Relaxed structures: Pd5CdAs

The amount of Zn in Pd5CdAs was varied, by putting it in place of one Pd atom (12-fold site) in cells of 28, 14 and 7 atoms. In each cell the atoms and the lattice relaxed.

Pd5CdAs (P4/mmm), relaxed in LAK (VASP):
{"group": "P4/mmm", "cell": {"a": 4.111, "c": 7.238}, "sites": [["As", "1b", 0, 0, 0.5], ["Cd", "1c", 0.5, 0.5, 0], ["Pd", "1a", 0, 0, 0], ["Pd", "4i", 0, 0.5, 0.2933]]}

Zn substituting for Pd (12-fold site) in Pd5CdAs (P4/mmm), 5% Zn, relaxed in r2SCAN (VASP):
{"group": "I4/mmm", "cell": {"a": 8.059, "c": 13.951}, "sites": [["As", "4d", 0, 0.5, 0.25], ["As", "4e", 0, 0, 0.2498], ["Cd", "8h", 0.2444, 0.2444, 0.5], ["Pd", "2b", 0, 0, 0.5], ["Pd", "4c", 0, 0.5, 0], ["Pd", "16n", 0, 0.2465, 0.1405], ["Pd", "16n", 0, 0.2514, 0.353], ["Zn", "2a", 0, 0, 0]]}

Zn substituting for Pd (12-fold site) in Pd5CdAs (P4/mmm), 5% Zn, relaxed in PBEsol (VASP):
{"group": "I4/mmm", "cell": {"a": 7.994, "c": 13.824}, "sites": [["As", "4d", 0, 0.5, 0.25], ["As", "4e", 0, 0, 0.2498], ["Cd", "8h", 0.245, 0.245, 0.5], ["Pd", "2b", 0, 0, 0.5], ["Pd", "4c", 0, 0.5, 0], ["Pd", "16n", 0, 0.2472, 0.1409], ["Pd", "16n", 0, 0.2511, 0.3536], ["Zn", "2a", 0, 0, 0]]}

Zn substituting for Pd (12-fold site) in Pd5CdAs (P4/mmm), 10% Zn, relaxed in r2SCAN (VASP):
{"group": "I4/mmm", "cell": {"a": 5.713, "c": 13.865}, "sites": [["As", "4e", 0, 0, 0.2548], ["Cd", "4c", 0, 0.5, 0], ["Pd", "2b", 0, 0, 0.5], ["Pd", "16m", 0.2459, 0.2459, 0.143], ["Zn", "2a", 0, 0, 0]]}

Zn substituting for Pd (12-fold site) in Pd5CdAs (P4/mmm), 10% Zn, relaxed in PBEsol (VASP):
{"group": "I4/mmm", "cell": {"a": 5.663, "c": 13.769}, "sites": [["As", "4e", 0, 0, 0.2538], ["Cd", "4c", 0, 0.5, 0], ["Pd", "2b", 0, 0, 0.5], ["Pd", "16m", 0.2468, 0.2468, 0.143], ["Zn", "2a", 0, 0, 0]]}

Zn substituting for Pd (12-fold site) in Pd5CdAs (P4/mmm), 20% Zn, relaxed in r2SCAN (VASP):
7
Lattice="4.0558 0 0 0 4.0558 0 0 0 6.8771" pbc="T T T"
Zn 0 0 0
Cd 2.028 2.028 0
Pd 2.028 0 1.938
Pd 0 2.028 1.938
As 0 0 3.439
Pd 2.028 0 4.939
Pd 0 2.028 4.939

Zn substituting for Pd (12-fold site) in Pd5CdAs (P4/mmm), 20% Zn, relaxed in PBEsol (VASP):
7
Lattice="4.0157 0 0 0 4.0157 0 0 0 6.8503" pbc="T T T"
Zn 0 0 0
Cd 2.008 2.008 0
Pd 2.008 0 1.936
Pd 0 2.008 1.936
As 0 0 3.425
Pd 2.008 0 4.915
Pd 0 2.008 4.915

Zn substituting for Pd (12-fold site) in Pd5CdAs (P4/mmm), 20% Zn, relaxed in LAK (VASP):
7
Lattice="4.17 0 0 0 4.17 0 0 0 6.9832" pbc="T T T"
Zn 0 0 0
Cd 2.085 2.085 0
Pd 2.085 0 1.978
Pd 0 2.085 1.978
As 0 0 3.492
Pd 2.085 0 5.006
Pd 0 2.085 5.006

Zn substituting for Pd (12-fold site) in Pd5CdAs (P4/mmm), 20% Zn, relaxed in PBE (CP2K):
7
Lattice="4.0986 0 0 0 4.0986 0 0 0 6.9684" pbc="T T T"
Zn 0 0 0
Cd 2.049 2.049 0
Pd 2.049 0 1.967
Pd 0 2.049 1.967
As 0 0 3.484
Pd 2.049 0 5.001
Pd 0 2.049 5.001
